InSnO3 (P-31m)

InSnO3 was built from InGeS3 (P-31m) by replacing Ge by Sn, then replacing S by O.

We optimised the atoms and lattice with plane-wave r2SCAN+D3(BJ) in our DFT code, keeping the symmetry. We then ran the hybrid HISS (our DFT code) on the result. For comparison we relaxed it with the hybrid HSE06+D3(BJ) (our DFT code) and rVV10 (our DFT code).

Computing times, on virtual CPUs of a shared Intel Xeon server
Method | k-points | One run
r2SCAN+D3(BJ) (our DFT code) | 6×6×5 | 74 s on 1 CPU
rVV10 (our DFT code) | 6×6×5 | 52 s on 1 CPU
SCAN (VASP) | 6×6×5 | not given
HISS (our DFT code) | 3×3×3 | 54 s on 1 CPU
HSE06+D3(BJ) (our DFT code) | 3×3×3 | 71 s on 1 CPU
One run is the wall time to compute the 10-atom cell from scratch, at fixed geometry with those k-points, plus any analysis of its bands, orbitals and charges, which differs between methods. Semilocal runs correct the energies, forces and stresses of HSE06+D3(BJ) (our DFT code) for a coarse k-mesh, and a single run's time leaves them out.

HSE06+D3(BJ) (our DFT code): In tests on layered crystals, this functional made a layer's own lattice about 1% too small, and put the layers about 3% too close. HISS is a doubly range-separated hybrid on PBE, with exact exchange only at middle range. The HSE06+D3(BJ) k-mesh is coarse, which can put its gap about 0.05 eV off.

{"space_group": "P-31m (No. 162)", "abc_angstrom": [5.466, 5.466, 6.564], "angles": [90, 90, 120], "sites": [["O", "6k", 0, 0.3373, 0.1788], ["Sn", "2e", 0, 0, 0.2878], ["In", "2c", 0.3333, 0.6667, 0]]}

In has 6 O at 2.16 Å; Sn has 3 O at 1.98 Å.

Property | r2SCAN+D3(BJ) | HSE06+D3(BJ) | rVV10 | HISS
Band gap (eV) | 1.52 | 2.41 | 0.65 | 3.03
Formation energy (eV/atom) | −1.612 | −1.454 | −1.496 | n/a
Volume per atom (Å³) | 16.98 | 16.68 | 17.85 | n/a
Bulk modulus (GPa) | n/a | 101 | 78 | n/a
Harmonic-mean electron mass (m_e) | 0.231 | 0.247 | 0.176 | n/a
Harmonic-mean hole mass (m_e) | 0.82 | 0.75 | 0.80 | n/a
Shear modulus (GPa) | n/a | 32 | 25 | n/a
Debye temperature from elasticity (K) | n/a | 311 | 279 | n/a
Highest TO phonon at Γ (cm⁻¹) | 719 | 743 | 652 | n/a

In r2SCAN+D3(BJ) the gap is indirect; the valence edge is mainly O p; the conduction edge is mainly Sn s and In s.

At 0 K, r2SCAN+D3(BJ) finds no imaginary vibration at the zone centre.